Li2AcInSe3S (Cm)

Li2AcInSe3S was built from Li2AcBS4 (I-42m) by replacing 75% of the S by Se in an ordered pattern, then replacing B by In.

We optimised the atoms and lattice with plane-wave r2SCAN in our DFT code, keeping the symmetry. For comparison we relaxed it with the hybrid HSE06 (VASP) and PBEsol (our DFT code).

Computing times, on virtual CPUs of a shared AMD EPYC server
Method | k-points | One run
r2SCAN (our DFT code) | 5×5×5 | 2.3 min on 1 CPU
PBEsol (our DFT code) | 5×5×5 | 93 s on 1 CPU
r2SCAN+D3(BJ)-ATM+SOC (our DFT code) | 5×5×5 | 3.5 min on 2 CPUs
SCAN+rVV10 (VASP) | 5×5×5 | not given
HSE06 (VASP) | 3×3×3 | not given
SCAN0 (VASP) | 3×3×3 | not given
One run is the wall time to compute the 8-atom cell from scratch, at fixed geometry with those k-points, plus any analysis of its bands, orbitals and charges, which differs between methods. Semilocal runs correct the energies, forces and stresses of HSE06 (VASP) and SCAN0 (VASP) for a coarse k-mesh, and a single run's time leaves them out.

Spin-orbit coupling is left out of the properties listed below, though the crystal holds Ac. The formation energy's elemental references include the S8 molecule. The HSE06 k-mesh is coarse, which can put its gap about 0.05 eV off.

The crystal is monoclinic (Cm). Its primitive cell in fractional coordinates:
a, b, c = 6.321, 6.348, 6.4 Å; α, β, γ = 113.4°, 113.24°, 101.54°
Li 0.7355 0.232 0.4837
Li 0.2518 0.7483 0.5163
In 0.4966 0.5125 0
Se 0.5354 0.5344 0.425
Se 0.1103 0.1094 0.575
Se 0.8943 0.4712 0
S 0.4701 0.8947 0
Ac 0.0059 0.9976 0

Property | Method and value
Band gap (eV) | r2SCAN gives 2.47, HSE06 gives 2.91, PBEsol gives 1.83
Formation energy (eV/atom) | r2SCAN gives −1.540, HSE06 gives −1.477, PBEsol gives −1.311
Volume per atom (Å³) | r2SCAN gives 24.53, HSE06 gives 24.26, PBEsol gives 23.58
Mean static permittivity | r2SCAN gives 14.8, PBEsol gives 15.4
Bulk modulus (GPa) | PBEsol gives 50
Harmonic-mean electron mass (m_e) | r2SCAN gives 0.547, HSE06 gives 0.511, PBEsol gives 0.493

In r2SCAN the gap is indirect; the valence edge is mainly Se p. SCAN0 typically makes a semiconductor's gap 0.7 eV too wide. The hybrid SCAN0 in the program VASP disagrees on the band gap, giving 3.94 eV.

At 0 K, r2SCAN finds no imaginary vibration at the zone centre.